Relaxed structures: MgCd3SSe3

Films of MgCd3SSe3 with (010) faces were cut to different thicknesses. Each has the bulk's composition, and bare surfaces. Indices refer to the conventional cell of the ordered crystal (Cm). The in-plane lattice was held at the bulk's, and all atoms relaxed.

The (010) surface of MgCd3SSe3 (Cm), 4.2 Å film, relaxed in HSE06:
16
Lattice="13.8954 0.0099 0 0.0034 7.3814 0 0 0 15.12" pbc="T T F"
Se 5.962 1.31 6.229
Se 9.496 6.122 6.186
Se 2.394 6.13 6.296
S 12.937 1.201 6.595
Cd 7.082 6.516 7.037
Cd 3.593 0.864 7.163
Cd 10.569 0.856 7.217
Mg 0.113 6.563 7.265
Mg 7.059 2.877 7.855
Cd 3.623 4.542 7.903
Cd 10.542 4.56 7.957
Cd 0.132 2.821 8.083
S 5.991 4.886 8.525
Se 9.34 2.444 8.824
Se 2.547 2.427 8.934
Se 12.912 5.006 8.891

The (010) surface of MgCd3SSe3 (Cm), 4.2 Å film, relaxed in PBEsol:
16
Lattice="13.7851 0.0005 0 -0.0016 7.3142 0 0 0 15.12" pbc="T T F"
Se 5.919 1.276 6.211
Se 9.406 6.068 6.197
Se 2.385 6.08 6.265
S 12.818 1.181 6.554
Cd 7.013 6.445 7.081
Cd 10.482 0.847 7.246
Cd 3.572 0.86 7.175
Mg 0.116 6.502 7.276
Mg 7.01 2.845 7.844
Cd 3.588 4.504 7.874
Cd 10.464 4.517 7.945
Cd 0.121 2.788 8.039
S 5.925 4.838 8.565
Se 2.514 2.411 8.923
Se 9.279 2.423 8.855
Se 12.811 4.934 8.909

The (010) surface of MgCd3SSe3 (Cm), 4.2 Å film, relaxed in r2SCAN:
16
Lattice="13.8857 0.0113 0 0.0041 7.367 0 0 0 15.12" pbc="T T F"
Se 5.961 1.32 6.235
Se 9.484 6.103 6.179
Se 2.395 6.111 6.282
S 12.922 1.208 6.575
Cd 7.077 6.511 7.053
Cd 10.56 0.845 7.226
Cd 3.595 0.853 7.171
Mg 0.118 6.558 7.253
Mg 7.058 2.881 7.867
Cd 3.619 4.523 7.894
Cd 10.54 4.542 7.949
Cd 0.132 2.822 8.067
S 5.981 4.886 8.545
Se 9.336 2.433 8.838
Se 2.539 2.414 8.941
Se 12.906 5.009 8.885

The (010) surface of MgCd3SSe3 (Cm), 6.4 Å film, relaxed in HSE06:
24
Lattice="13.8954 0.0099 0 0.0034 7.3814 0 0 0 17.24" pbc="T T F"
Se 9.514 5.926 6.283
Se 2.545 6.029 6.299
Se 6.096 1.464 6.382
S 13.001 1.27 6.462
Cd 3.637 0.902 6.829
Cd 10.624 0.793 6.85
Mg 0.156 6.546 6.851
Cd 7.09 6.534 6.904
Se 9.423 2.363 8.62
Cd 13.695 2.423 8.62
Se 2.5 2.467 8.62
Mg 6.763 2.585 8.62
Cd 10.269 4.911 8.62
Cd 3.361 5.015 8.62
S 6.004 4.978 8.62
Se 12.991 5.029 8.62
Cd 7.09 6.534 10.336
Cd 10.624 0.793 10.39
Cd 3.637 0.902 10.411
Mg 0.156 6.546 10.389
S 13.001 1.27 10.778
Se 6.096 1.464 10.858
Se 2.545 6.029 10.941
Se 9.514 5.926 10.957

The (010) surface of MgCd3SSe3 (Cm), 6.4 Å film, relaxed in PBEsol:
24
Lattice="13.7851 0.0005 0 -0.0016 7.3142 0 0 0 17.24" pbc="T T F"
Se 9.426 5.848 6.293
Se 2.541 5.951 6.294
Se 6.044 1.459 6.371
S 12.891 1.278 6.457
Cd 10.551 0.748 6.904
Cd 3.619 0.869 6.885
Mg 0.16 6.497 6.87
Cd 7.038 6.498 6.954
Se 9.345 2.337 8.62
Cd 13.572 2.374 8.62
Se 2.466 2.454 8.62
Mg 6.692 2.554 8.62
S 5.932 4.94 8.62
Cd 10.18 4.868 8.62
Cd 3.322 4.99 8.62
Se 12.873 4.959 8.62
Cd 10.551 0.748 10.336
Cd 7.038 6.498 10.286
Cd 3.619 0.869 10.355
Mg 0.16 6.497 10.37
S 12.891 1.278 10.783
Se 6.044 1.459 10.869
Se 9.426 5.848 10.947
Se 2.541 5.951 10.946

The (010) surface of MgCd3SSe3 (Cm), 6.4 Å film, relaxed in r2SCAN:
24
Lattice="13.8857 0.0113 0 0.0041 7.367 0 0 0 17.24" pbc="T T F"
Se 9.503 5.905 6.278
Se 2.549 6.008 6.291
Se 6.092 1.475 6.384
S 12.991 1.273 6.455
Mg 0.161 6.531 6.846
Cd 10.62 0.777 6.87
Cd 3.641 0.889 6.852
Cd 7.091 6.538 6.923
Se 9.415 2.362 8.62
Cd 13.673 2.417 8.62
Se 2.486 2.467 8.62
Mg 6.763 2.589 8.62
Cd 10.261 4.91 8.62
Cd 3.355 5.011 8.62
S 5.992 4.971 8.62
Se 12.981 5.026 8.62
Cd 7.091 6.538 10.317
Cd 10.62 0.777 10.37
Cd 3.641 0.889 10.388
Mg 0.161 6.531 10.394
S 12.991 1.273 10.785
Se 6.092 1.475 10.856
Se 2.549 6.008 10.948
Se 9.503 5.905 10.962

The (010) surface of MgCd3SSe3 (Cm), 8.5 Å film, relaxed in HSE06:
32
Lattice="13.8954 0.0099 0 0.0034 7.3814 0 0 0 19.3599" pbc="T T F"
Se 2.542 6.05 6.239
Se 9.527 6.01 6.184
Se 6.096 1.399 6.317
S 13.018 1.238 6.512
Cd 3.669 0.864 6.942
Cd 10.641 0.807 6.971
Cd 7.133 6.524 6.994
Mg 0.215 6.56 7.014
Cd 3.424 4.941 8.443
Cd 10.351 4.91 8.413
Mg 6.81 2.576 8.462
Cd 13.751 2.45 8.572
S 6.021 4.927 8.608
Se 2.535 2.437 8.704
Se 9.437 2.425 8.652
Se 13.014 5.018 8.713
Se 6.065 1.322 10.647
Se 2.491 6.111 10.708
Se 9.484 6.133 10.656
S 12.967 1.241 10.751
Cd 6.805 6.136 10.788
Cd 3.401 1.214 10.947
Cd 10.37 1.256 10.917
Mg 13.76 6.272 10.898
Mg 7.161 2.874 12.346
Cd 0.184 2.828 12.366
Cd 3.695 4.493 12.389
Cd 10.618 4.559 12.418
S 6.072 4.924 12.848
Se 13.045 5.095 13.042
Se 9.488 2.364 13.12
Se 2.578 2.314 13.176

The (010) surface of MgCd3SSe3 (Cm), 8.5 Å film, relaxed in PBEsol:
32
Lattice="13.7851 0.0005 0 -0.0016 7.3142 0 0 0 19.3599" pbc="T T F"
Se 9.441 5.942 6.21
Se 2.536 5.977 6.239
Se 6.043 1.38 6.302
S 12.91 1.242 6.524
Cd 3.654 0.829 7.001
Cd 10.572 0.764 7.046
Mg 0.234 6.521 7.069
Cd 7.08 6.483 7.053
Cd 3.39 4.908 8.449
Cd 10.259 4.864 8.429
Mg 6.739 2.541 8.454
Cd 13.635 2.412 8.588
S 5.956 4.886 8.621
Se 2.508 2.419 8.712
Se 9.356 2.398 8.673
Se 12.895 4.95 8.733
Se 6.003 1.293 10.627
Se 9.4 6.076 10.648
S 12.849 1.229 10.739
Se 2.463 6.055 10.687
Cd 6.742 6.069 10.772
Cd 3.367 1.207 10.931
Cd 10.283 1.252 10.911
Mg 13.63 6.198 10.906
Cd 0.189 2.826 12.307
Mg 7.127 2.864 12.29
Cd 3.679 4.421 12.314
Cd 10.546 4.486 12.359
S 6.017 4.898 12.836
Se 9.429 2.32 13.121
Se 12.935 5.038 13.058
Se 2.55 2.285 13.15

The (010) surface of MgCd3SSe3 (Cm), 8.5 Å film, relaxed in r2SCAN:
32
Lattice="13.8857 0.0113 0 0.0041 7.367 0 0 0 19.3599" pbc="T T F"
Se 2.545 6.031 6.231
Se 9.52 5.993 6.176
Se 6.091 1.403 6.324
S 13.008 1.242 6.508
Cd 3.675 0.846 6.974
Cd 10.639 0.79 6.999
Mg 0.222 6.549 7.012
Cd 7.138 6.523 7.016
Cd 3.42 4.935 8.44
Cd 10.343 4.907 8.411
Mg 6.809 2.573 8.467
Cd 13.731 2.448 8.575
S 6.012 4.917 8.612
Se 2.524 2.435 8.712
Se 9.429 2.424 8.658
Se 13.004 5.016 8.711
Se 6.059 1.326 10.649
Se 9.469 6.125 10.648
S 12.953 1.239 10.748
Se 2.488 6.102 10.701
Cd 6.79 6.126 10.785
Cd 3.398 1.218 10.949
Cd 10.36 1.257 10.919
Mg 13.754 6.262 10.893
Cd 0.193 2.834 12.344
Mg 7.163 2.871 12.348
Cd 3.698 4.467 12.361
Cd 10.62 4.535 12.386
S 6.067 4.92 12.852
Se 13.036 5.093 13.036
Se 9.486 2.353 13.129
Se 2.575 2.303 13.184

The (010) surface of MgCd3SSe3 (Cm), 10.6 Å film, relaxed in HSE06:
40
Lattice="13.8954 0.0099 0 0.0034 7.3814 0 0 0 21.4799" pbc="T T F"
Se 2.582 6.032 6.236
Se 9.538 5.967 6.22
Se 6.141 1.418 6.37
S 13.047 1.244 6.492
Cd 10.674 0.781 6.898
Cd 3.695 0.866 6.864
Mg 0.239 6.555 6.94
Cd 7.155 6.527 7.009
Cd 10.353 4.913 8.488
Cd 3.43 4.978 8.496
Se 9.449 2.416 8.558
Cd 13.749 2.427 8.599
Se 2.531 2.472 8.571
Mg 6.825 2.569 8.551
S 6.028 4.924 8.621
Se 13.026 5 8.619
Cd 10.379 1.231 10.74
S 12.964 1.206 10.74
Cd 3.435 1.268 10.74
Se 6.095 1.334 10.74
Cd 6.817 6.129 10.74
Se 9.493 6.095 10.74
Se 2.515 6.154 10.74
Mg 13.791 6.251 10.74
Se 9.449 2.416 12.922
Cd 13.749 2.427 12.881
Se 2.531 2.472 12.909
Mg 6.825 2.569 12.929
S 6.028 4.924 12.859
Se 13.026 5 12.861
Cd 10.353 4.913 12.992
Cd 3.43 4.978 12.984
Cd 7.155 6.527 14.471
Mg 0.239 6.555 14.54
Cd 10.674 0.781 14.582
Cd 3.695 0.866 14.616
S 13.047 1.244 14.988
Se 6.141 1.418 15.11
Se 2.582 6.032 15.244
Se 9.538 5.967 15.26

The (010) surface of MgCd3SSe3 (Cm), 10.6 Å film, relaxed in PBEsol:
40
Lattice="13.7851 0.0005 0 -0.0016 7.3142 0 0 0 21.4799" pbc="T T F"
Se 9.448 5.892 6.252
Se 2.587 5.958 6.252
Se 6.093 1.411 6.374
S 12.943 1.25 6.509
Cd 3.684 0.833 6.943
Cd 10.61 0.73 6.974
Mg 0.261 6.516 6.99
Cd 7.102 6.492 7.081
Cd 3.397 4.945 8.519
Cd 10.259 4.863 8.51
Se 9.374 2.383 8.575
Cd 13.631 2.385 8.623
Se 2.501 2.456 8.592
Mg 6.758 2.541 8.564
S 5.964 4.888 8.644
Se 12.906 4.93 8.625
Cd 10.289 1.215 10.74
S 12.846 1.194 10.74
Cd 3.398 1.256 10.74
Se 6.034 1.309 10.74
Se 9.409 6.029 10.74
Se 2.484 6.095 10.74
Cd 6.757 6.071 10.74
Mg 13.657 6.174 10.74
S 5.964 4.888 12.836
Se 9.374 2.383 12.905
Cd 13.631 2.385 12.857
Se 2.501 2.456 12.888
Mg 6.758 2.541 12.916
Se 12.906 4.93 12.855
Cd 3.397 4.945 12.961
Cd 10.259 4.863 12.97
Cd 7.102 6.492 14.399
Cd 10.61 0.73 14.505
Cd 3.684 0.833 14.537
Mg 0.261 6.516 14.49
S 12.943 1.25 14.971
Se 6.093 1.411 15.106
Se 9.448 5.892 15.227
Se 2.587 5.958 15.228

The (010) surface of MgCd3SSe3 (Cm), 10.6 Å film, relaxed in r2SCAN:
40
Lattice="13.8857 0.0113 0 0.0041 7.367 0 0 0 21.4799" pbc="T T F"
Se 9.53 5.946 6.217
Se 2.587 6.011 6.232
Se 6.138 1.425 6.377
S 13.039 1.247 6.489
Cd 3.702 0.847 6.894
Cd 10.674 0.761 6.925
Mg 0.248 6.544 6.939
Cd 7.159 6.528 7.033
Cd 10.344 4.909 8.492
Cd 3.427 4.972 8.499
Se 9.441 2.413 8.561
Cd 13.73 2.423 8.604
Se 2.519 2.471 8.573
Mg 6.823 2.569 8.556
S 6.021 4.916 8.626
Se 13.016 4.996 8.618
Cd 10.371 1.231 10.74
S 12.952 1.2 10.74
Cd 3.428 1.272 10.74
Se 6.088 1.34 10.74
Se 2.513 6.143 10.74
Cd 6.804 6.126 10.74
Se 9.479 6.084 10.74
Mg 13.784 6.234 10.74
Se 9.441 2.413 12.919
Cd 13.73 2.423 12.876
Se 2.519 2.471 12.907
Mg 6.823 2.569 12.923
S 6.021 4.916 12.854
Se 13.016 4.996 12.862
Cd 10.344 4.909 12.988
Cd 3.427 4.972 12.981
Cd 7.159 6.528 14.447
Mg 0.248 6.544 14.54
Cd 3.702 0.847 14.585
Cd 10.674 0.761 14.555
S 13.039 1.247 14.991
Se 6.138 1.425 15.103
Se 2.587 6.011 15.248
Se 9.53 5.946 15.263
